Relaxed structures: Ir7Pt

A uniaxial stress strained Ir7Pt along [001]. Positive strain is tensile. Indices refer to the conventional cell of the ordered crystal (Fmm2). On the hexagonal axes of the simpler crystal in which Ir and Pt aren't told apart, [001] is of the type <10-10>. The atoms and the rest of the lattice relaxed, so that the only stress is the imposed one.

Ir7Pt (Fmm2), relaxed in r2SCAN (VASP):
{"group": "Fmm2", "cell": {"a": 5.47, "b": 8.943, "c": 9.475}, "sites": [["Ir", "4a", 0, 0, 0.2917], ["Ir", "8b", 0.25, 0.25, 0.2074], ["Ir", "8c", 0, 0.2461, 0.4592], ["Ir", "8d", 0.2496, 0, 0.0416], ["Pt", "4a", 0, 0, 0.7919]]}

Ir7Pt (Fmm2), -3% uniaxial strain along [001], relaxed in r2SCAN (VASP):
{"group": "Fmm2", "cell": {"a": 5.513, "b": 9.031, "c": 9.19}, "sites": [["Ir", "4a", 0, 0, 0.291], ["Ir", "8b", 0.25, 0.25, 0.2083], ["Ir", "8c", 0, 0.2454, 0.4597], ["Ir", "8d", 0.2492, 0, 0.041], ["Pt", "4a", 0, 0, 0.7908]]}

Ir7Pt (Fmm2), -3% uniaxial strain along [001], relaxed in PBEsol (VASP):
{"group": "Fmm2", "cell": {"a": 5.488, "b": 8.975, "c": 9.146}, "sites": [["Ir", "4a", 0, 0, 0.291], ["Ir", "8b", 0.25, 0.25, 0.2085], ["Ir", "8c", 0, 0.2459, 0.4598], ["Ir", "8d", 0.2491, 0, 0.0409], ["Pt", "4a", 0, 0, 0.7907]]}

Ir7Pt (Fmm2), -1.5% uniaxial strain along [001], relaxed in r2SCAN (VASP):
{"group": "Fmm2", "cell": {"a": 5.489, "b": 8.989, "c": 9.332}, "sites": [["Ir", "4a", 0, 0, 0.2913], ["Ir", "8b", 0.25, 0.25, 0.2079], ["Ir", "8c", 0, 0.2458, 0.4595], ["Ir", "8d", 0.2495, 0, 0.0413], ["Pt", "4a", 0, 0, 0.7913]]}

Ir7Pt (Fmm2), -1.5% uniaxial strain along [001], relaxed in PBEsol (VASP):
{"group": "Fmm2", "cell": {"a": 5.462, "b": 8.937, "c": 9.287}, "sites": [["Ir", "4a", 0, 0, 0.2913], ["Ir", "8b", 0.25, 0.25, 0.208], ["Ir", "8c", 0, 0.2463, 0.4594], ["Ir", "8d", 0.2494, 0, 0.0413], ["Pt", "4a", 0, 0, 0.7913]]}

Ir7Pt (Fmm2), +1.5% uniaxial strain along [001], relaxed in r2SCAN (VASP):
{"group": "Fmm2", "cell": {"a": 5.455, "b": 8.894, "c": 9.616}, "sites": [["Ir", "4a", 0, 0, 0.292], ["Ir", "8b", 0.25, 0.25, 0.2068], ["Ir", "8c", 0, 0.2464, 0.4589], ["Ir", "8d", 0.2497, 0, 0.042], ["Pt", "4a", 0, 0, 0.7927]]}

Ir7Pt (Fmm2), +1.5% uniaxial strain along [001], relaxed in PBEsol (VASP):
{"group": "Fmm2", "cell": {"a": 5.426, "b": 8.847, "c": 9.57}, "sites": [["Ir", "4a", 0, 0, 0.292], ["Ir", "8b", 0.25, 0.25, 0.2069], ["Ir", "8c", 0, 0.2468, 0.4588], ["Ir", "8d", 0.2497, 0, 0.042], ["Pt", "4a", 0, 0, 0.7927]]}

Ir7Pt (Fmm2), +3% uniaxial strain along [001], relaxed in r2SCAN (VASP):
{"group": "Fmm2", "cell": {"a": 5.442, "b": 8.841, "c": 9.758}, "sites": [["Ir", "4a", 0, 0, 0.2923], ["Ir", "8b", 0.25, 0.25, 0.206], ["Ir", "8c", 0, 0.2467, 0.4586], ["Ir", "8d", 0.2497, 0, 0.0424], ["Pt", "4a", 0, 0, 0.7938]]}

Ir7Pt (Fmm2), +3% uniaxial strain along [001], relaxed in PBEsol (VASP):
{"group": "Fmm2", "cell": {"a": 5.414, "b": 8.798, "c": 9.712}, "sites": [["Ir", "4a", 0, 0, 0.2924], ["Ir", "8b", 0.25, 0.25, 0.2061], ["Ir", "8c", 0, 0.247, 0.4584], ["Ir", "8d", 0.2497, 0, 0.0424], ["Pt", "4a", 0, 0, 0.7937]]}

Ir7Pt (Fmm2), +3% uniaxial strain along [001], other dimensions held, relaxed in r2SCAN (VASP):
{"group": "Fmm2", "cell": {"a": 5.47, "b": 8.944, "c": 9.758}, "sites": [["Ir", "4a", 0, 0, 0.2922], ["Ir", "8b", 0.25, 0.25, 0.2062], ["Ir", "8c", 0, 0.2462, 0.4589], ["Ir", "8d", 0.2497, 0, 0.0422], ["Pt", "4a", 0, 0, 0.7933]]}

Ir7Pt (Fmm2), +3% uniaxial strain along [001], other dimensions held, relaxed in PBEsol (VASP):
{"group": "Fmm2", "cell": {"a": 5.442, "b": 8.894, "c": 9.712}, "sites": [["Ir", "4a", 0, 0, 0.2922], ["Ir", "8b", 0.25, 0.25, 0.2064], ["Ir", "8c", 0, 0.2466, 0.4587], ["Ir", "8d", 0.2497, 0, 0.0422], ["Pt", "4a", 0, 0, 0.7933]]}
